Relaxed structures: Sn2PbSi

A uniaxial stress strained Sn2PbSi along [0001]. Positive strain is tensile. The atoms and the rest of the lattice relaxed, so that the only stress is the imposed one.

Sn2PbSi (R3m), -2% uniaxial strain along [0001], relaxed in r2SCAN (VASP):
{"group": "R3m", "cell": {"a": 4.542, "c": 21.716}, "sites": [["Pb", "3a", 0, 0, 0.6312], ["Si", "3a", 0, 0, 0.0009], ["Sn", "3a", 0, 0, 0.1198], ["Sn", "3a", 0, 0, 0.4981]]}

Sn2PbSi (R3m), -2% uniaxial strain along [0001], relaxed in PBEsol (VASP):
{"group": "R3m", "cell": {"a": 4.521, "c": 21.659}, "sites": [["Pb", "3a", 0, 0, 0.6313], ["Si", "3a", 0, 0, 0.0007], ["Sn", "3a", 0, 0, 0.1197], ["Sn", "3a", 0, 0, 0.4983]]}

Sn2PbSi (R3m), -1% uniaxial strain along [0001], relaxed in r2SCAN (VASP):
{"group": "R3m", "cell": {"a": 4.532, "c": 21.937}, "sites": [["Pb", "3a", 0, 0, 0.6308], ["Si", "3a", 0, 0, 0.0013], ["Sn", "3a", 0, 0, 0.1194], ["Sn", "3a", 0, 0, 0.4984]]}

Sn2PbSi (R3m), -1% uniaxial strain along [0001], relaxed in PBEsol (VASP):
{"group": "R3m", "cell": {"a": 4.51, "c": 21.88}, "sites": [["Pb", "3a", 0, 0, 0.3691], ["Si", "3a", 0, 0, 0.9989], ["Sn", "3a", 0, 0, 0.5013], ["Sn", "3a", 0, 0, 0.8808]]}

Sn2PbSi (R3m), +1% uniaxial strain along [0001], relaxed in r2SCAN (VASP):
{"group": "R3m", "cell": {"a": 4.514, "c": 22.38}, "sites": [["Pb", "3a", 0, 0, 0.6303], ["Si", "3a", 0, 0, 0.002], ["Sn", "3a", 0, 0, 0.1187], ["Sn", "3a", 0, 0, 0.499]]}

Sn2PbSi (R3m), +1% uniaxial strain along [0001], relaxed in PBEsol (VASP):
{"group": "R3m", "cell": {"a": 4.49, "c": 22.322}, "sites": [["Pb", "3a", 0, 0, 0.6303], ["Si", "3a", 0, 0, 0.0019], ["Sn", "3a", 0, 0, 0.1184], ["Sn", "3a", 0, 0, 0.4993]]}

Sn2PbSi (R3m), +2% uniaxial strain along [0001], relaxed in r2SCAN (VASP):
{"group": "R3m", "cell": {"a": 4.506, "c": 22.602}, "sites": [["Pb", "3a", 0, 0, 0.6301], ["Si", "3a", 0, 0, 0.0023], ["Sn", "3a", 0, 0, 0.1183], ["Sn", "3a", 0, 0, 0.4992]]}

Sn2PbSi (R3m), +2% uniaxial strain along [0001], relaxed in PBEsol (VASP):
{"group": "R3m", "cell": {"a": 4.48, "c": 22.543}, "sites": [["Pb", "3a", 0, 0, 0.6301], ["Si", "3a", 0, 0, 0.0022], ["Sn", "3a", 0, 0, 0.118], ["Sn", "3a", 0, 0, 0.4996]]}

Sn2PbSi (R3m), +2% uniaxial strain along [0001], other dimensions held, relaxed in r2SCAN (VASP):
{"group": "R3m", "cell": {"a": 4.523, "c": 22.602}, "sites": [["Pb", "3a", 0, 0, 0.6302], ["Si", "3a", 0, 0, 0.0023], ["Sn", "3a", 0, 0, 0.1184], ["Sn", "3a", 0, 0, 0.4991]]}

Sn2PbSi (R3m), +2% uniaxial strain along [0001], other dimensions held, relaxed in PBEsol (VASP):
{"group": "R3m", "cell": {"a": 4.5, "c": 22.543}, "sites": [["Pb", "3a", 0, 0, 0.6302], ["Si", "3a", 0, 0, 0.0022], ["Sn", "3a", 0, 0, 0.1182], ["Sn", "3a", 0, 0, 0.4994]]}
